Relaxed structures: LiCl

Shear strain was applied to LiCl between [0001] and [11-20]. The strain is the decrease of the right angle between them, in hundredths of a radian. Only the atoms relaxed in the strained cells.

LiCl (P63mc), relaxed in PBE+D3 (Quantum ESPRESSO):
{"group": "P6_3mc", "cell": {"a": 3.864, "c": 6.179}, "sites": [["Cl", "2b", "1/3", "2/3", 0.9968], ["Li", "2b", "1/3", "2/3", 0.3782]]}

LiCl (P63mc), relaxed in LDA (SIESTA):
{"group": "P6_3mc", "cell": {"a": 3.897, "c": 5.892}, "sites": [["Cl", "2b", "1/3", "2/3", 0.9886], ["Li", "2b", "1/3", "2/3", 0.3864]]}

LiCl (P63mc), +1.5% shear strain between [0001] and [11-20], relaxed in PBEsol (VASP):
{"group": "Cc", "cell": {"a": 3.882, "b": 6.723, "c": 6.167, "beta": 90.86}, "sites": [["Cl", "4a", 0.4988, 0.1666, 0.5039], ["Li", "4a", 0.0012, 0.3333, 0.6211]]}

LiCl (P63mc), +1.5% shear strain between [0001] and [11-20], relaxed in LDA (SIESTA):
{"group": "Cc", "cell": {"a": 3.899, "b": 6.753, "c": 5.884, "beta": 90.86}, "sites": [["Cl", "4a", 0.4989, 0.1666, 0.5118], ["Li", "4a", 0.0011, 0.3332, 0.6132]]}

LiCl (P63mc), +3% shear strain between [0001] and [11-20], relaxed in PBEsol (VASP):
{"group": "Cc", "cell": {"a": 3.882, "b": 6.723, "c": 6.168, "beta": 91.72}, "sites": [["Cl", "4a", 0.4977, 0.1665, 0.5039], ["Li", "4a", 0.0023, 0.3332, 0.6211]]}

LiCl (P63mc), +3% shear strain between [0001] and [11-20], relaxed in LDA (SIESTA):
{"group": "Cc", "cell": {"a": 3.899, "b": 6.753, "c": 5.885, "beta": 91.72}, "sites": [["Cl", "4a", 0.4978, 0.1664, 0.5117], ["Li", "4a", 0.0022, 0.3331, 0.6133]]}

LiCl (P63mc), +4.5% shear strain between [0001] and [11-20], relaxed in PBEsol (VASP):
{"group": "Cc", "cell": {"a": 3.883, "b": 6.723, "c": 6.169, "beta": 92.58}, "sites": [["Cl", "4a", 0.4965, 0.1663, 0.5038], ["Li", "4a", 0.0035, 0.333, 0.6212]]}

LiCl (P63mc), +4.5% shear strain between [0001] and [11-20], relaxed in PBE+D3 (Quantum ESPRESSO):
{"group": "Cc", "cell": {"a": 3.865, "b": 6.693, "c": 6.18, "beta": 92.58}, "sites": [["Cl", "4a", 0.4964, 0.1661, 0.503], ["Li", "4a", 0.0036, 0.3329, 0.622]]}

LiCl (P63mc), +4.5% shear strain between [0001] and [11-20], relaxed in LDA (SIESTA):
{"group": "Cc", "cell": {"a": 3.9, "b": 6.753, "c": 5.886, "beta": 92.58}, "sites": [["Cl", "4a", 0.4968, 0.1661, 0.5116], ["Li", "4a", 0.0032, 0.3328, 0.6134]]}
